Relaxed structures: Ta2Nb4C3

One point defect at a time was put into Ta2Nb4C3: Ta-on-Nb antisite (site 1 of 2); Nb vacancy (site 2 of 2). The perfect cell has 27 atoms. Its lattice was held, and the atoms relaxed.

Ta2Nb4C3 (C2/m), relaxed in PBEsol (VASP):
{"group": "C2/m", "cell": {"a": 11.25, "b": 3.107, "c": 7.292, "beta": 103.98}, "sites": [["C", "2a", 0, 0, 0], ["C", "4i", 0.1664, 0.5, 0.3331], ["Nb", "4i", 0.1388, 0, 0.5283], ["Nb", "4i", 0.1948, 0, 0.1385], ["Ta", "4i", 0.028, 0.5, 0.8048]]}

A neutral Ta-on-Nb antisite (site 1 of 2) in Ta2Nb4C3 (C2/m), 27-atom cell, relaxed in PBEsol (VASP):
27
Lattice="1.7568 0 -7.0772 -5.6249 4.6608 0.004 5.6249 4.6608 -0.004" pbc="T T T"
Nb 3.708 3.108 -6.1
Nb -1.922 4.661 -6.095
Nb 3.708 6.214 -6.1
Ta 1.099 1.555 -5.697
Ta 1.099 4.661 -5.696
Ta 1.099 7.767 -5.697
C 3.044 1.553 -4.721
C 3.044 4.661 -4.723
C 3.044 7.768 -4.721
Nb -0.635 3.106 -3.736
Nb 4.993 4.661 -3.743
Nb -0.635 6.216 -3.736
Nb 2.391 3.108 -3.34
Nb -3.234 4.661 -3.336
Nb 2.391 6.213 -3.34
C 4.337 3.112 -2.357
C -1.287 4.661 -2.357
C 4.337 6.21 -2.357
Ta 0.66 1.554 -1.382
Ta 0.66 4.661 -1.382
Ta 0.66 7.768 -1.382
Nb -1.947 3.107 -0.978
Ta 3.669 4.661 -0.979
Nb -1.947 6.215 -0.978
C 0.002 3.109 0
C 5.62 4.661 -0.007
C 0.002 6.213 0

A neutral Nb vacancy (site 2 of 2) in Ta2Nb4C3 (C2/m), 27-atom cell, relaxed in PBEsol (VASP):
26
Lattice="1.7568 0 -7.0772 -5.6249 4.6608 0.004 5.6249 4.6608 -0.004" pbc="T T T"
C 1.75 3.107 -7.051
Nb -1.886 4.653 -6.115
Nb 3.739 6.223 -6.119
Nb 3.683 3.107 -6.046
Ta 1.119 1.556 -5.662
Ta 1.119 4.658 -5.662
Ta 1.094 7.768 -5.694
C 3.058 4.705 -4.76
C -2.567 6.171 -4.756
C -2.573 3.107 -4.701
Nb -0.635 3.107 -3.728
Nb 4.949 4.629 -3.736
Nb -0.676 6.246 -3.732
Nb -3.241 4.704 -3.355
Nb 2.384 6.172 -3.359
C -1.306 4.683 -2.357
C 4.319 6.192 -2.361
C -1.228 7.768 -2.323
Ta 0.64 1.55 -1.37
Ta 0.64 4.665 -1.37
Ta 0.693 7.768 -1.383
Nb -1.928 3.107 -0.993
Nb 3.659 4.622 -1.011
Nb -1.966 6.253 -1.007
C -0.008 0.013 -0.003
C -0.008 6.202 -0.003
